In2Ga3N5 (C2)

In2Ga3N5 was derived from In2Ga3As5 (C2; itself made from GaAs by substitution) by replacing As by N.

The DFT code relaxed the cell in PBEsol, with the DFT code's soft PAW datasets, plane waves to 420 eV, Gaussian smearing of 0.02 eV. That geometry also served for the hybrid HSE06+D3(BJ). A copy was also relaxed with the machine-learned potential PET-MAD-S 1.6.

Computing times, on virtual CPUs of a shared Intel Xeon (Granite Rapids) server
Method | k-points | One run
PBEsol | 5×5×4 | 66 s on 1 CPU
r2SCAN | 5×5×4 | 73 s on 1 CPU
HSE06+D3(BJ) | 3×3×2 | 1.7 min on 1 CPU
PET-MAD-S 1.6 | n/a | under 1 s on 1 CPU
One run is the wall time to compute the 10-atom cell from scratch, at fixed geometry with those k-points, plus any analysis of its bands, orbitals and charges, which differs between methods.

Band gap (eV): PBEsol gives 0.64, HSE06+D3(BJ) gives 1.79
Formation energy (eV/atom): PBEsol gives −0.319, PET-MAD-S 1.6 gives −0.422
Volume per atom (Å³): PBEsol gives 12.87, PET-MAD-S 1.6 gives 12.91
Bulk modulus (GPa): PBEsol gives 165, PET-MAD-S 1.6 gives 166

In PBEsol the gap is direct; the valence edge is mainly N p; the conduction edge is mainly N s, In s and Ga s.

At 0 K, PBEsol finds no imaginary vibration at the zone centre.

The crystal is monoclinic (C2). Its primitive cell in POSCAR format:
In2Ga3N5
1.0
5.2076 -2.3494 -0.0187
5.2076 2.3494 -0.0187
-5.2262 0 5.2788
Ga N In
3 5 2
Direct
0.5975 0.9979 0.6922
0.0021 0.4025 0.3078
0.8027 0.1973 0.5
0.0063 0.9937 0
0.8541 0.7545 0.2251
0.6834 0.543 0.4224
0.457 0.3166 0.5776
0.2455 0.1459 0.7749
0.3958 0.7945 0.894
0.2055 0.6042 0.106